Crystal record: Cs4SnPb3Sb4 (P3m1)

Cs4SnPb3Sb4 was modelled from CsSnSb (P3m1) by replacing 75% of the Sn by Pb in an ordered pattern.

HSE06: hybrid DFT (our DFT code), gave the structure
r2SCAN: meta-GGA DFT (our DFT code), relaxed for itself
PET-MAD-S 1.6: machine-learned potential, relaxed for itself

Computing times, on virtual CPUs of a shared AMD EPYC server
Method | k-points | One run
HSE06 (our DFT code) | 4×3×3 | 94 s on 4 CPUs
r2SCAN (our DFT code) | 4×3×3 | 90 s on 1 CPU
PET-MAD-S 1.6 | n/a | under 1 s on 1 CPU
One run is the wall time to compute the 12-atom cell from scratch, at fixed geometry with those k-points, plus any analysis of its bands, orbitals and charges, which differs between methods.

Spin-orbit coupling is left out of the properties listed below, though the crystal holds Pb and Sb.

data_Cs4SnPb3Sb4
_symmetry_space_group_name_H-M 'P3m1'
_symmetry_Int_Tables_number 156
_cell_length_a 9.253
_cell_length_b 9.253
_cell_length_c 6.955
_cell_angle_alpha 90
_cell_angle_beta 90
_cell_angle_gamma 120
loop_
_atom_site_label
_atom_site_fract_x
_atom_site_fract_y
_atom_site_fract_z
Pb1 0.1675 0.3349 0.4146
Sn1 0.6667 0.3333 0.421
Sb1 0.3382 0.1691 0.6117
Sb2 0.3333 0.6667 0.6178
Cs1 0 0 0.9841
Cs2 0.5021 0.0042 0.9966

Property | Method and value
Band gap (eV) | HSE06 gives 0.65, r2SCAN gives 0.49
Formation energy (eV/atom) | HSE06 gives −0.370, r2SCAN gives −0.453, PET-MAD-S 1.6 gives −0.478
Volume per atom (Å³) | HSE06 gives 42.97, r2SCAN gives 42.98, PET-MAD-S 1.6 gives 42.84
Bulk modulus (GPa) | PET-MAD-S 1.6 gives 20
Harmonic-mean electron mass (m_e) | r2SCAN gives 0.201
Harmonic-mean hole mass (m_e) | r2SCAN gives 0.29

In HSE06 the gap is indirect. r2SCAN-L in the program VASP has no result, as it failed a test of convergence.

At 0 K, HSE06 finds no imaginary vibration at the zone centre.